Relaxed structures: Ta2Al

A uniaxial stress strained Ta2Al along [110]. Positive strain is tensile. The atoms and the rest of the lattice relaxed, so that the only stress is the imposed one.

Ta2Al (P42/mnm), relaxed in PBEsol (VASP):
{"group": "P4_2/mnm", "cell": {"a": 9.852, "c": 5.166}, "sites": [["Al", "2a", 0, 0, 0], ["Al", "8i", 0.0664, 0.7373, 0], ["Ta", "4f", 0.1024, 0.8976, 0.5], ["Ta", "8i", 0.0357, 0.6292, 0.5], ["Ta", "8j", 0.1816, 0.1816, 0.2518]]}

Ta2Al (P42/mnm), -1% uniaxial strain along [110], relaxed in PBEsol (VASP):
{"group": "Cmmm", "cell": {"a": 13.793, "b": 13.974, "c": 5.179}, "sites": [["Al", "2a", 0, 0, 0], ["Al", "2c", 0, 0.5, 0.5], ["Al", "8p", 0.0982, 0.1643, 0], ["Al", "8q", 0.1648, 0.4019, 0.5], ["Ta", "4g", 0.1028, 0.5, 0], ["Ta", "4j", 0, 0.1021, 0.5], ["Ta", "8n", 0, 0.3185, 0.2482], ["Ta", "8o", 0.1815, 0, 0.2516], ["Ta", "8p", 0.2028, 0.3324, 0], ["Ta", "8q", 0.1671, 0.2036, 0.5]]}

Ta2Al (P42/mnm), -0.5% uniaxial strain along [110], relaxed in PBEsol (VASP):
{"group": "Cmmm", "cell": {"a": 13.862, "b": 13.953, "c": 5.173}, "sites": [["Al", "2a", 0, 0, 0], ["Al", "2c", 0, 0.5, 0.5], ["Al", "8p", 0.0982, 0.1644, 0], ["Al", "8q", 0.1647, 0.4019, 0.5], ["Ta", "4g", 0.1026, 0.5, 0], ["Ta", "4j", 0, 0.1022, 0.5], ["Ta", "8n", 0, 0.3184, 0.2482], ["Ta", "8o", 0.1815, 0, 0.2517], ["Ta", "8p", 0.203, 0.3325, 0], ["Ta", "8q", 0.1673, 0.2034, 0.5]]}

Ta2Al (P42/mnm), +0.5% uniaxial strain along [110], relaxed in PBEsol (VASP):
{"group": "Cmmm", "cell": {"a": 13.912, "b": 14.002, "c": 5.161}, "sites": [["Al", "2a", 0, 0, 0], ["Al", "2c", 0, 0.5, 0.5], ["Al", "8p", 0.1646, 0.0982, 0], ["Al", "8q", 0.0982, 0.3356, 0.5], ["Ta", "4h", 0.1026, 0, 0.5], ["Ta", "4i", 0, 0.3978, 0], ["Ta", "8n", 0, 0.1816, 0.2519], ["Ta", "8o", 0.1816, 0.5, 0.2482], ["Ta", "8p", 0.1675, 0.2966, 0], ["Ta", "8q", 0.203, 0.1677, 0.5]]}

Ta2Al (P42/mnm), +1% uniaxial strain along [110], relaxed in PBEsol (VASP):
{"group": "Cmmm", "cell": {"a": 13.892, "b": 14.071, "c": 5.155}, "sites": [["Al", "2a", 0, 0, 0], ["Al", "2c", 0, 0.5, 0.5], ["Al", "8p", 0.1647, 0.0982, 0], ["Al", "8q", 0.0982, 0.3358, 0.5], ["Ta", "4h", 0.1028, 0, 0.5], ["Ta", "4i", 0, 0.398, 0], ["Ta", "8n", 0, 0.1817, 0.252], ["Ta", "8o", 0.1816, 0.5, 0.2482], ["Ta", "8p", 0.1675, 0.2964, 0], ["Ta", "8q", 0.2028, 0.1679, 0.5]]}

Ta2Al (P42/mnm), +1% uniaxial strain along [110], relaxed in r2SCAN (VASP):
{"group": "Cmmm", "cell": {"a": 13.972, "b": 14.147, "c": 5.183}, "sites": [["Al", "2a", 0, 0, 0], ["Al", "2c", 0, 0.5, 0.5], ["Al", "8p", 0.1645, 0.098, 0], ["Al", "8q", 0.098, 0.3359, 0.5], ["Ta", "4h", 0.1023, 0, 0.5], ["Ta", "4i", 0, 0.3984, 0], ["Ta", "8n", 0, 0.1816, 0.2519], ["Ta", "8o", 0.1816, 0.5, 0.2483], ["Ta", "8p", 0.1675, 0.2964, 0], ["Ta", "8q", 0.2029, 0.1679, 0.5]]}

Ta2Al (P42/mnm), +1% uniaxial strain along [110], other dimensions held, relaxed in PBEsol (VASP):
{"group": "Cmmm", "cell": {"a": 13.932, "b": 14.071, "c": 5.166}, "sites": [["Al", "2a", 0, 0, 0], ["Al", "2c", 0, 0.5, 0.5], ["Al", "8p", 0.1647, 0.0982, 0], ["Al", "8q", 0.0983, 0.3357, 0.5], ["Ta", "4h", 0.1026, 0, 0.5], ["Ta", "4i", 0, 0.3979, 0], ["Ta", "8n", 0, 0.1817, 0.252], ["Ta", "8o", 0.1816, 0.5, 0.2482], ["Ta", "8p", 0.1675, 0.2965, 0], ["Ta", "8q", 0.2029, 0.1679, 0.5]]}
